Relaxed structures: AgInSn

In AgInSn, every In atom was replaced by Cu, Pd or Sb. Each began in the structure of AgInSn, and the atoms and the lattice relaxed within its symmetry.

AgInSn (Cm), relaxed in PBEsol:
{"group": "Cm", "cell": {"a": 11.201, "b": 4.065, "c": 3.042, "beta": 102.73}, "sites": [["Ag", "2a", 0.1684, 0.5, 0.6636], ["In", "2a", 0.3171, 0, 0.2972], ["Sn", "2a", 0.0144, 0, 0.0392]]}

AgSbSn (Amm2), relaxed in PBEsol:
{"group": "Amm2", "cell": {"a": 3.053, "b": 3.967, "c": 11.701}, "sites": [["Ag", "2a", 0, 0, 0.3331], ["Sb", "2b", 0.5, 0, 0.6887], ["Sn", "2b", 0.5, 0, 0.9782]]}

AgPdSn (Cm), held on the lattice of AgInSn, relaxed in PBEsol:
{"group": "Cm", "cell": {"a": 11.234, "b": 4.051, "c": 3.043, "beta": 102.54}, "sites": [["Ag", "2a", 0.1955, 0.5, 0.7381], ["Pd", "2a", 0.3422, 0, 0.3378], ["Sn", "2a", 0.4623, 0.5, 0.9241]]}
